Computed properties of Nb2TaMo6 (C2/m)

Nb2TaMo6 was modelled from Ti2TaW6 (C2/m) by replacing Ti by Nb, then replacing W by Mo.

Method
Our DFT code relaxed the cell in r2SCAN, with our DFT code's soft PAW datasets, plane waves to 500 eV, Gaussian smearing of 0.1 eV. That geometry also served for the hybrid HSE06 (our DFT code). A copy was also relaxed with PBEsol (our DFT code) and the machine-learned potential PET-OMat-S.

Computing times, on virtual CPUs of a shared AMD EPYC server
Method | k-points | One run
r2SCAN (our DFT code) | 8×8×6 | 92 s on 1 CPU
r2SCAN (VASP) | 8×8×6 | not given
PBEsol (our DFT code) | 8×8×6 | 55 s on 1 CPU
r2SCAN+D3(BJ) (our DFT code) | 8×8×6 | 66 s on 1 CPU
HSE06 (our DFT code) | 8×8×6 | 79 s on 8 CPUs
HISS (our DFT code) | 8×8×6 | 87 s on 8 CPUs
PET-OMat-S | n/a | under 1 s on 1 CPU
One run is the wall time to compute the 9-atom cell from scratch, at fixed geometry with those k-points, plus any analysis of its bands, orbitals and charges, which differs between methods.

HSE06 tends to make a metal's bands too wide and its moments too large, so a GGA is often nearer to measurement. The density of states is a broadened average over interpolated bands, and can be 20% or more from the value at the Fermi level itself.

Structure
The crystal is monoclinic (C2/m). Its primitive cell in extended XYZ format, in Å:
9
Lattice="6.5696 -2.2543 -0.0132 6.5696 2.2543 -0.0132 -1.8996 0 4.9629" pbc="T T T"
Nb 0.423 0 2.796
Nb 10.816 0 2.14
Ta 0 0 0
Mo 2.714 0 0.575
Mo 8.525 0 4.361
Mo 3.108 0 3.328
Mo 8.131 0 1.609
Mo 5.412 0 1.096
Mo 5.827 0 3.84

Stability
At 0 K, PET-OMat-S finds no imaginary vibration in a supercell of 72 atoms.

Properties
Property | Method and value
Formation energy (eV/atom) | r2SCAN gives −0.105, PBEsol gives −0.102, PET-OMat-S gives −0.089
Volume per atom (Å³) | r2SCAN gives 16.32, PBEsol gives 15.98, PET-OMat-S gives 16.52
Bulk modulus (GPa) | PET-OMat-S gives 227
Density of states within 0.4 eV of E_F (states/eV per atom) | r2SCAN gives 0.51, HSE06 gives 0.43, PBEsol gives 0.54

It has no band gap in r2SCAN. It has none in HSE06 or HISS either.